SrLiAl6 (P4/mmm)

This crystal was modelled from SrCuAl6 (P4/mmm) by replacing Cu by Li.

How was it computed?
Structure relaxed by r2SCAN in our DFT code. Relaxed separately: the hybrid HSE06 (our DFT code), PBEsol (our DFT code) and the machine-learned potential MACE-MPA-0.

Computing times, on virtual CPUs of a shared AMD EPYC server
Method | k-points | One run
r2SCAN (our DFT code) | 9×9×5 | 32 s on 1 CPU
PBEsol (our DFT code) | 9×9×5 | 20 s on 1 CPU
SCAN (GPAW) | 9×9×5 | not given
HSE06 (our DFT code) | 7×7×4 | 59 s on 2 CPUs
MACE-MPA-0 | n/a | under 1 s on 1 CPU
One run is the wall time to compute the 8-atom cell from scratch, at fixed geometry with those k-points, plus any analysis of its bands, orbitals and charges, which differs between methods.

A machine-learned potential finds that this structure, once disturbed, distorts and gains at least 7 meV per atom. HSE06 tends to make a metal's bands too wide and its moments too large, so a GGA is often nearer to measurement. The density of states is a broadened average over interpolated bands, and can be 20% or more from the value at the Fermi level itself.

Where are the atoms?
{"space_group": "P4/mmm (No. 123)", "abc_angstrom": [4.494, 4.494, 8.124], "angles": [90, 90, 90], "sites": [["Al", "2h", 0.5, 0.5, 0.1588], ["Al", "4i", 0, 0.5, 0.3346], ["Li", "1b", 0, 0, 0.5], ["Sr", "1a", 0, 0, 0]]}

What is known of its stability?
At 0 K, PBEsol finds it unstable, with imaginary vibration at the zone centre (down to 69i cm⁻¹).

What does the calculation predict?
Property | r2SCAN | HSE06 | PBEsol | MACE-MPA-0
Formation energy (eV/atom) | −0.126 | −0.129 | −0.098 | −0.101
Volume per atom (Å³) | 20.51 | 20.47 | 20.12 | 20.33
Bulk modulus (GPa) | 56 | 56 | 56 | 55
Density of states at E_F (states/eV per atom) | 0.21 | 0.19 | 0.24 | n/a
Shear modulus (GPa) | 36 | n/a | 34 | 22
Debye temperature from elasticity (K) | 449 | n/a | 435 | 353
Highest phonon at Γ (cm⁻¹) | n/a | 460 | 465 | 436

It has no band gap in r2SCAN, and the states at the Fermi level are mainly Al p. It has none in HSE06 either.